Relaxed structures: Ag4Sn3Se8

One point defect at a time was put into Ag4Sn3Se8: Se vacancy (4-fold site); Sn vacancy. The perfect cell has 30 atoms. Its lattice was held, and the atoms relaxed.

A neutral Se vacancy (4-fold site) in Ag4Sn3Se8 (R-3m), 30-atom cell, relaxed in r2SCAN:
29
Lattice="-7.954 0 0 3.977 -6.8884 0 3.977 -2.2961 13.6781" pbc="T T T"
Ag 3.977 -6.888 0.018
Ag -3.977 -2.296 0.575
Se -3.977 -4.715 1.8
Se -6.072 -1.087 1.8
Se -1.882 -1.087 1.8
Se 0 -4.592 2.005
Ag -3.977 -2.296 3.35
Sn -2.009 -5.752 3.45
Sn 2.009 -5.752 3.45
Sn 0 -2.272 3.45
Se 0 -6.761 5.04
Se -1.878 -3.508 5.04
Se 1.878 -3.508 5.04
Ag -3.977 -2.296 6.11
Ag 0 -4.592 6.782
Ag 3.977 -6.888 7.762
Se -1.84 -5.654 8.595
Se 1.84 -5.654 8.595
Se 0 -2.468 8.595
Se -3.977 -2.296 8.675
Sn 0 -6.905 10.212
Sn -2.002 -3.436 10.212
Sn 2.002 -3.436 10.212
Ag 3.977 -6.888 10.453
Se 0 -4.592 11.719
Se 1.864 -8.109 11.818
Se 6.09 -8.109 11.818
Se 3.977 -4.448 11.818
Ag 3.977 -6.888 13.153

A neutral Se vacancy (4-fold site) in Ag4Sn3Se8 (R-3m), 30-atom cell, relaxed in PBEsol:
29
Lattice="-7.8774 0 0 3.9387 -6.8221 0 3.9387 -2.274 13.495" pbc="T T T"
Ag 3.939 -6.822 0.008
Ag -3.939 -2.274 0.549
Se -3.939 -4.644 1.696
Se -5.991 -1.089 1.696
Se -1.886 -1.089 1.696
Se 0 -4.548 2.039
Ag -3.939 -2.274 3.295
Sn -2.06 -5.737 3.427
Sn 2.06 -5.737 3.427
Sn 0 -2.17 3.427
Se 0 -6.71 5.004
Se -1.872 -3.467 5.004
Se 1.872 -3.467 5.004
Ag -3.939 -2.274 6.028
Ag 0 -4.548 6.667
Ag 3.939 -6.822 7.686
Se -1.82 -5.599 8.42
Se 1.82 -5.599 8.42
Se 0 -2.447 8.42
Se -3.939 -2.274 8.539
Sn 0 -6.841 10.074
Sn -1.986 -3.401 10.074
Sn 1.986 -3.401 10.074
Ag 3.939 -6.822 10.355
Se 0 -4.548 11.564
Se 1.86 -8.022 11.707
Se 6.018 -8.022 11.707
Se 3.939 -4.422 11.707
Ag 3.939 -6.822 13.044

A neutral Sn vacancy in Ag4Sn3Se8 (R-3m), 30-atom cell, relaxed in r2SCAN:
{"group": "C2/m", "cell": {"a": 13.777, "b": 7.954, "c": 14.428, "beta": 108.56}, "sites": [["Ag", "2b", 0, 0.5, 0], ["Ag", "2c", 0, 0, 0.5], ["Ag", "4i", 0.1203, 0.5, 0.2214], ["Ag", "4i", 0.1549, 0, 0.7042], ["Ag", "4i", 0.2466, 0, 0.2522], ["Se", "4i", 0.1198, 0, 0.4003], ["Se", "4i", 0.1247, 0.5, 0.3978], ["Se", "4i", 0.1247, 0.5, 0.8999], ["Se", "4i", 0.1285, 0, 0.8854], ["Se", "8j", 0.1365, 0.2232, 0.1247], ["Se", "8j", 0.1383, 0.2884, 0.6256], ["Sn", "2a", 0, 0, 0], ["Sn", "4e", 0.25, 0.25, 0], ["Sn", "4f", 0.25, 0.25, 0.5]]}

A neutral Sn vacancy in Ag4Sn3Se8 (R-3m), 30-atom cell, relaxed in PBEsol:
{"group": "C2/m", "cell": {"a": 13.644, "b": 7.877, "c": 14.241, "beta": 108.62}, "sites": [["Ag", "2b", 0, 0.5, 0], ["Ag", "2c", 0, 0, 0.5], ["Ag", "4i", 0.1119, 0.5, 0.216], ["Ag", "4i", 0.1612, 0, 0.7046], ["Ag", "4i", 0.248, 0, 0.2535], ["Se", "4i", 0.1191, 0, 0.3985], ["Se", "4i", 0.1211, 0.5, 0.8973], ["Se", "4i", 0.1218, 0.5, 0.3947], ["Se", "4i", 0.1295, 0, 0.8823], ["Se", "8j", 0.135, 0.2888, 0.6239], ["Se", "8j", 0.1386, 0.2228, 0.1284], ["Sn", "2a", 0, 0, 0], ["Sn", "4e", 0.25, 0.25, 0], ["Sn", "4f", 0.25, 0.25, 0.5]]}
